Hexagonal W3TiS8 from first principles

W3TiS8 was built from W3MoS8 (P3m1) by replacing Mo by Ti.

How was it computed?
Structure relaxed by rev-vdW-DF2 in the program VASP. Also run on that structure: the hybrid HSE06+D3(BJ) (VASP).

Computing times, on virtual CPUs of a shared Intel Xeon server
Method | k-points | One run
rev-vdW-DF2 (VASP) | 12×12×2 | not given
r2SCAN+D3(BJ) (GPAW) | 12×12×2 | 6.4 min on 8 CPUs
HSE03 (VASP) | 7×7×1 | not given
HSE06+D3(BJ) (VASP) | 12×12×2 | not given
PBEsol+DMFT (w2dynamics) | 12×12×2 | not given
One run is the wall time to compute the 12-atom cell from scratch, at fixed geometry with those k-points, plus any analysis of its bands, orbitals and charges, which differs between methods. HSE06+D3(BJ) (VASP) takes its exact exchange from every second k-point along each axis. DMFT's k-points and times are for primitive cells, which can have fewer atoms, and one run covers its bands and all the iterations of its loop.

The formation energy's elemental references include the S8 molecule. HSE06+D3(BJ) tends to make a metal's bands too wide and its moments too large, so a GGA is often nearer to measurement. The density of states is a broadened average over interpolated bands, and can be 20% or more from the value at the Fermi level itself.

Where are the atoms?
data_W3TiS8
_symmetry_space_group_name_H-M 'P-6m2'
_symmetry_Int_Tables_number 187
_cell_length_a 3.202
_cell_length_b 3.202
_cell_length_c 24.553
_cell_angle_alpha 90
_cell_angle_beta 90
_cell_angle_gamma 120
loop_
_atom_site_label
_atom_site_fract_x
_atom_site_fract_y
_atom_site_fract_z
S1 0.6667 0.3333 0.0638
S2 0.6667 0.3333 0.4374
S3 0 0 0.1871
S4 0 0 0.3146
Ti1 0 0 0.5
W1 0.6667 0.3333 0.2509
W2 0 0 0

What does the calculation predict?
Method | Formation energy (eV/atom) | Volume per atom (Å³) | Density of states within 0.4 eV of E_F (states/eV per atom)
rev-vdW-DF2 | −1.048 | 18.17 | 0.15
HSE06+D3(BJ) | n/a | n/a | 0.09

It has no band gap in rev-vdW-DF2, and the states at the Fermi level are mainly Ti d. It has none in HSE06+D3(BJ) either. Dynamical mean-field theory (PBEsol+DMFT in w2dynamics; U = 3.7 eV and J = 0.57 eV on Ti d; a static U of 3 eV on S p) describes the paramagnet at 600 K. Such results depend on U and J, and some true Mott insulators stay metals. The paramagnet is a Fermi liquid. It has a mass enhancement of 1.1 and no large unscreened d moment.